Tetragonal HfTi3S8 from first principles

HfTi3S8 was built from HfZr3O8 (P-4m2; itself made from ZrO2 by substitution) by replacing O by S, then replacing Zr by Ti.

How was it computed?
Our DFT code relaxed the cell in PBE, with our DFT code's soft PAW datasets, plane waves to 420 eV, Gaussian smearing of 0.02 eV. That geometry also served for the hybrid PBE0 (our DFT code) and LAK (VASP). A copy was also relaxed with the machine-learned potential SevenNet-0.

Computing times, on virtual CPUs of a shared Intel Xeon (Granite Rapids) server
Method | k-points | One run
PBE (our DFT code) | 6×6×2 | 61 s on 1 CPU
LAK (VASP) | 6×6×2 | not given
PBE0 (our DFT code) | 4×4×1 | 4.3 min on 1 CPU
SevenNet-0 | n/a | under 1 s on 1 CPU
One run is the wall time to compute the 12-atom cell from scratch, at fixed geometry with those k-points, plus any analysis of its bands, orbitals and charges, which differs between methods.

A machine-learned potential finds that this structure, once disturbed, distorts and gains at least 158 meV per atom. The formation energy's elemental references include the S8 molecule.

Where are the atoms?
The crystal is tetragonal (P-4m2). Its primitive cell in extended XYZ format, in Å:
12
Lattice="4.2678 0 0 0 4.2678 0 0 0 12.4542" pbc="T T T"
S 0 2.134 1.993
S 0 2.134 5.059
S 2.134 0 4.342
S 2.134 0 1.296
S 0 2.134 8.112
S 0 2.134 11.158
S 2.134 0 10.461
S 2.134 0 7.395
Ti 2.134 2.134 3.165
Ti 0 0 6.227
Ti 2.134 2.134 9.29
Hf 0 0 0

Hf has 8 S at 2.50 to 2.92 Å; Ti has 8 S at 2.43 to 2.85 Å.

What does the calculation predict?
Property | Method and value
Band gap (eV) | PBE gives 0.12, PBE0 gives 1.55, LAK gives 0.58
Formation energy (eV/atom) | PBE gives −1.035, SevenNet-0 gives −1.120
Volume per atom (Å³) | PBE gives 18.90, SevenNet-0 gives 18.40
Harmonic-mean electron mass (m_e) | LAK gives 0.208
Harmonic-mean hole mass (m_e) | LAK gives 0.35

The PBE gap is so narrow that the bands may be crossed or inverted.

What is known of its stability?
At 0 K, SevenNet-0 finds it unstable, with imaginary vibration at the zone centre (down to 30i cm⁻¹).